Relaxed structures: Fe5Al6

Biaxial strain was applied to Fe5Al6 in the (010) plane. Positive strain is tensile. The atoms and the rest of the lattice relaxed, so that the only stress is the imposed one.

Fe5Al6 (Immm), -1% biaxial strain in the (010) plane, spin-polarized, relaxed in PBEsol (GPAW):
{"group": "Immm", "cell": {"a": 3.951, "b": 5.96, "c": 11.712}, "sites": [["Al", "4h", 0, 0.2098, 0.5], ["Al", "8l", 0, 0.2699, 0.1652], ["Fe", "2a", 0, 0, 0], ["Fe", "4i", 0, 0, 0.3216], ["Fe", "4j", 0, 0.5, 0.3537]]}

Fe5Al6 (Immm), -0.5% biaxial strain in the (010) plane, spin-polarized, relaxed in PBEsol (GPAW):
{"group": "Immm", "cell": {"a": 3.971, "b": 5.93, "c": 11.771}, "sites": [["Al", "4h", 0, 0.2111, 0.5], ["Al", "8l", 0, 0.2691, 0.1654], ["Fe", "2a", 0, 0, 0], ["Fe", "4i", 0, 0, 0.3222], ["Fe", "4j", 0, 0.5, 0.3531]]}

Fe5Al6 (Immm), +0.5% biaxial strain in the (010) plane, spin-polarized, relaxed in PBEsol (GPAW):
{"group": "Immm", "cell": {"a": 4.011, "b": 5.87, "c": 11.889}, "sites": [["Al", "4h", 0, 0.2138, 0.5], ["Al", "8l", 0, 0.2674, 0.1658], ["Fe", "2a", 0, 0, 0], ["Fe", "4i", 0, 0, 0.3234], ["Fe", "4j", 0, 0.5, 0.352]]}

Fe5Al6 (Immm), +1% biaxial strain in the (010) plane, spin-polarized, relaxed in PBEsol (GPAW):
{"group": "Immm", "cell": {"a": 4.031, "b": 5.835, "c": 11.949}, "sites": [["Al", "4h", 0, 0.2154, 0.5], ["Al", "8l", 0, 0.2665, 0.1659], ["Fe", "2a", 0, 0, 0], ["Fe", "4i", 0, 0, 0.324], ["Fe", "4j", 0, 0.5, 0.3511]]}

Fe5Al6 (Immm), +1% biaxial strain in the (010) plane, other dimensions held, spin-polarized, relaxed in PBEsol (GPAW):
{"group": "Immm", "cell": {"a": 4.031, "b": 5.9, "c": 11.949}, "sites": [["Al", "4h", 0, 0.2131, 0.5], ["Al", "8l", 0, 0.2677, 0.1661], ["Fe", "2a", 0, 0, 0], ["Fe", "4i", 0, 0, 0.3234], ["Fe", "4j", 0, 0.5, 0.3527]]}
